Relaxed structures: Ga3AlNAs3

In Ga3AlNAs3, every As atom was replaced by P or Sb. Each began in the structure of Ga3AlNAs3, and the atoms and the lattice relaxed within its symmetry.

Ga3AlNAs3 (R3m), unstable to distortion according to a learned potential, relaxed in r2SCAN (VASP):
{"group": "R3m", "cell": {"a": 3.832, "c": 37.562}, "sites": [["Al", "3a", 0, 0, 0.0029], ["As", "3a", 0, 0, 0.182], ["As", "3a", 0, 0, 0.6934], ["As", "3a", 0, 0, 0.9377], ["Ga", "3a", 0, 0, 0.2466], ["Ga", "3a", 0, 0, 0.4904], ["Ga", "3a", 0, 0, 0.7584], ["N", "3a", 0, 0, 0.4386]]}

Ga3AlNAs3 (R3m), unstable to distortion according to a learned potential, relaxed in PBEsol (VASP):
{"group": "R3m", "cell": {"a": 3.822, "c": 37.66}, "sites": [["Al", "3a", 0, 0, 0.0029], ["As", "3a", 0, 0, 0.1821], ["As", "3a", 0, 0, 0.6937], ["As", "3a", 0, 0, 0.9377], ["Ga", "3a", 0, 0, 0.2464], ["Ga", "3a", 0, 0, 0.4899], ["Ga", "3a", 0, 0, 0.7588], ["N", "3a", 0, 0, 0.4385]]}

Ga3AlNAs3 (R3m), unstable to distortion according to a learned potential, relaxed in LAK (VASP):
{"group": "R3m", "cell": {"a": 3.89, "c": 38.022}, "sites": [["Al", "3a", 0, 0, 0.0029], ["As", "3a", 0, 0, 0.1821], ["As", "3a", 0, 0, 0.6928], ["As", "3a", 0, 0, 0.938], ["Ga", "3a", 0, 0, 0.2471], ["Ga", "3a", 0, 0, 0.4905], ["Ga", "3a", 0, 0, 0.7578], ["N", "3a", 0, 0, 0.4387]]}

Ga3AlNP3 (R3m), relaxed in r2SCAN (VASP):
{"group": "R3m", "cell": {"a": 3.709, "c": 36.384}, "sites": [["Al", "3a", 0, 0, 0.9977], ["Ga", "3a", 0, 0, 0.2428], ["Ga", "3a", 0, 0, 0.5078], ["Ga", "3a", 0, 0, 0.7529], ["N", "3a", 0, 0, 0.5616], ["P", "3a", 0, 0, 0.0625], ["P", "3a", 0, 0, 0.3075], ["P", "3a", 0, 0, 0.8172]]}

Ga3AlNP3 (R3m), relaxed in PBEsol (VASP):
{"group": "R3m", "cell": {"a": 3.699, "c": 36.389}, "sites": [["Al", "3a", 0, 0, 0.9978], ["Ga", "3a", 0, 0, 0.2426], ["Ga", "3a", 0, 0, 0.5079], ["Ga", "3a", 0, 0, 0.7531], ["N", "3a", 0, 0, 0.5616], ["P", "3a", 0, 0, 0.0626], ["P", "3a", 0, 0, 0.3072], ["P", "3a", 0, 0, 0.8172]]}

Ga3AlNSb3 (R3m), unstable to distortion according to a learned potential, relaxed in PBEsol (VASP):
{"group": "R3m", "cell": {"a": 4.09, "c": 40.492}, "sites": [["Al", "3a", 0, 0, 0.9968], ["Ga", "3a", 0, 0, 0.2381], ["Ga", "3a", 0, 0, 0.5136], ["Ga", "3a", 0, 0, 0.7549], ["N", "3a", 0, 0, 0.5608], ["Sb", "3a", 0, 0, 0.0626], ["Sb", "3a", 0, 0, 0.3041], ["Sb", "3a", 0, 0, 0.8193]]}

Ga3AlNSb3 (R3m), unstable to distortion according to a learned potential, relaxed in LAK (VASP):
{"group": "R3m", "cell": {"a": 4.209, "c": 40.983}, "sites": [["Al", "3a", 0, 0, 0.9964], ["Ga", "3a", 0, 0, 0.2394], ["Ga", "3a", 0, 0, 0.513], ["Ga", "3a", 0, 0, 0.7538], ["N", "3a", 0, 0, 0.5603], ["Sb", "3a", 0, 0, 0.0624], ["Sb", "3a", 0, 0, 0.3056], ["Sb", "3a", 0, 0, 0.8192]]}

Ga3AlNSb3 (R3m), held on the lattice of Ga3AlNAs3, relaxed in r2SCAN (VASP):
{"group": "R3m", "cell": {"a": 3.832, "c": 37.562}, "sites": [["Al", "3a", 0, 0, 0.0037], ["Ga", "3a", 0, 0, 0.2451], ["Ga", "3a", 0, 0, 0.4859], ["Ga", "3a", 0, 0, 0.7629], ["N", "3a", 0, 0, 0.4362], ["Sb", "3a", 0, 0, 0.1806], ["Sb", "3a", 0, 0, 0.6974], ["Sb", "3a", 0, 0, 0.9383]]}

Ga3AlNSb3 (R3m), held on the lattice of Ga3AlNAs3, relaxed in PBEsol (VASP):
{"group": "R3m", "cell": {"a": 3.822, "c": 37.66}, "sites": [["Al", "3a", 0, 0, 0.9965], ["Ga", "3a", 0, 0, 0.2362], ["Ga", "3a", 0, 0, 0.5147], ["Ga", "3a", 0, 0, 0.7553], ["N", "3a", 0, 0, 0.5642], ["Sb", "3a", 0, 0, 0.0618], ["Sb", "3a", 0, 0, 0.3018], ["Sb", "3a", 0, 0, 0.8195]]}
